Relaxed structures: Bi2InS4Cl

In Bi2InS4Cl, every In atom was replaced by Al, Sc or Y. Each began in the structure of Bi2InS4Cl, and the atoms and the lattice relaxed within its symmetry.

Bi2InS4Cl (C2/m), relaxed in r2SCAN (VASP):
{"group": "C2/m", "cell": {"a": 12.531, "b": 3.917, "c": 8.825, "beta": 116.78}, "sites": [["Bi", "4i", 0.2031, 0, 0.7346], ["Cl", "2d", 0, 0.5, 0.5], ["In", "2a", 0, 0, 0], ["S", "4i", 0.1226, 0.5, 0.9439], ["S", "4i", 0.167, 0, 0.3091]]}

Bi2InS4Cl (C2/m), relaxed in PBEsol (GPAW):
{"group": "C2/m", "cell": {"a": 12.292, "b": 3.894, "c": 8.299, "beta": 114.33}, "sites": [["Bi", "4i", 0.2012, 0, 0.7191], ["Cl", "2d", 0, 0.5, 0.5], ["In", "2a", 0, 0, 0], ["S", "4i", 0.1265, 0.5, 0.9444], ["S", "4i", 0.1617, 0, 0.3215]]}

Bi2InS4Cl (C2/m), relaxed in vdW-DF3-opt1 (Quantum ESPRESSO):
{"group": "C2/m", "cell": {"a": 12.333, "b": 3.91, "c": 8.348, "beta": 114.26}, "sites": [["Bi", "4i", 0.2019, 0, 0.7192], ["Cl", "2d", 0, 0.5, 0.5], ["In", "2a", 0, 0, 0], ["S", "4i", 0.1263, 0.5, 0.9441], ["S", "4i", 0.1608, 0, 0.3215]]}

Bi2InS4Cl (C2/m), relaxed in vdW-DF-cx (SIESTA):
{"group": "C2/m", "cell": {"a": 12.345, "b": 3.942, "c": 8.366, "beta": 113.84}, "sites": [["Bi", "4i", 0.1998, 0, 0.7167], ["Cl", "2d", 0, 0.5, 0.5], ["In", "2a", 0, 0, 0], ["S", "4i", 0.1272, 0.5, 0.9441], ["S", "4i", 0.1598, 0, 0.3229]]}

Bi2AlS4Cl (C2/m), relaxed in PBEsol (GPAW):
{"group": "C2/m", "cell": {"a": 11.933, "b": 3.757, "c": 8.92, "beta": 117.57}, "sites": [["Al", "2a", 0, 0, 0], ["Bi", "4i", 0.2007, 0, 0.7435], ["Cl", "2d", 0, 0.5, 0.5], ["S", "4i", 0.1114, 0.5, 0.9413], ["S", "4i", 0.1549, 0, 0.2897]]}

Bi2AlS4Cl (C2/m), relaxed in vdW-DF3-opt1 (Quantum ESPRESSO) (doubtful: it relaxed to a cell whose proportions differ from the given one's by over 8%):
{"group": "C2/m", "cell": {"a": 12.031, "b": 3.78, "c": 8.557, "beta": 116.25}, "sites": [["Al", "2a", 0, 0, 0], ["Bi", "4i", 0.2045, 0, 0.7309], ["Cl", "2d", 0, 0.5, 0.5], ["S", "4i", 0.1132, 0.5, 0.942], ["S", "4i", 0.1503, 0, 0.3018]]}

Bi2ScS4Cl (C2/m), relaxed in vdW-DF3-opt1 (Quantum ESPRESSO):
{"group": "C2/m", "cell": {"a": 12.262, "b": 3.846, "c": 8.417, "beta": 114.93}, "sites": [["Bi", "4i", 0.2069, 0, 0.7219], ["Cl", "2d", 0, 0.5, 0.5], ["S", "4i", 0.1203, 0.5, 0.9414], ["S", "4i", 0.1555, 0, 0.32], ["Sc", "2a", 0, 0, 0]]}

Bi2YS4Cl (C2/m), relaxed in PBEsol (GPAW):
{"group": "C2/m", "cell": {"a": 12.585, "b": 3.935, "c": 8.294, "beta": 113.71}, "sites": [["Bi", "4i", 0.2044, 0, 0.7165], ["Cl", "2d", 0, 0.5, 0.5], ["S", "4i", 0.129, 0.5, 0.9434], ["S", "4i", 0.1656, 0, 0.3299], ["Y", "2a", 0, 0, 0]]}

Bi2YS4Cl (C2/m), relaxed in vdW-DF3-opt1 (Quantum ESPRESSO):
{"group": "C2/m", "cell": {"a": 12.609, "b": 3.952, "c": 8.351, "beta": 113.67}, "sites": [["Bi", "4i", 0.2051, 0, 0.7168], ["Cl", "2d", 0, 0.5, 0.5], ["S", "4i", 0.1285, 0.5, 0.9425], ["S", "4i", 0.1645, 0, 0.3298], ["Y", "2a", 0, 0, 0]]}

Bi2YS4Cl (C2/m), relaxed in vdW-DF-cx (SIESTA):
{"group": "C2/m", "cell": {"a": 12.561, "b": 3.97, "c": 8.39, "beta": 113.51}, "sites": [["Bi", "4i", 0.2037, 0, 0.7159], ["Cl", "2d", 0, 0.5, 0.5], ["S", "4i", 0.1277, 0.5, 0.9409], ["S", "4i", 0.1617, 0, 0.3295], ["Y", "2a", 0, 0, 0]]}

Bi2YS4Cl (C2/m), held on the lattice of Bi2InS4Cl, relaxed in r2SCAN (VASP):
{"group": "C2/m", "cell": {"a": 12.531, "b": 3.917, "c": 8.823, "beta": 116.78}, "sites": [["Bi", "4i", 0.2045, 0, 0.7289], ["Cl", "2d", 0, 0.5, 0.5], ["S", "4i", 0.1259, 0.5, 0.9423], ["S", "4i", 0.1717, 0, 0.323], ["Y", "2a", 0, 0, 0]]}

Bi2YS4Cl (C2/m), held on the lattice of Bi2InS4Cl, relaxed in PBEsol (GPAW):
{"group": "C2/m", "cell": {"a": 12.291, "b": 3.894, "c": 8.3, "beta": 114.33}, "sites": [["Bi", "4i", 0.2028, 0, 0.7159], ["Cl", "2d", 0, 0.5, 0.5], ["S", "4i", 0.1287, 0.5, 0.9399], ["S", "4i", 0.1641, 0, 0.3314], ["Y", "2a", 0, 0, 0]]}

Bi2YS4Cl (C2/m), held on the lattice of Bi2InS4Cl, relaxed in vdW-DF3-opt1 (Quantum ESPRESSO):
{"group": "C2/m", "cell": {"a": 12.337, "b": 3.911, "c": 8.349, "beta": 114.29}, "sites": [["Bi", "4i", 0.2036, 0, 0.7162], ["Cl", "2d", 0, 0.5, 0.5], ["S", "4i", 0.1282, 0.5, 0.9391], ["S", "4i", 0.1631, 0, 0.3314], ["Y", "2a", 0, 0, 0]]}
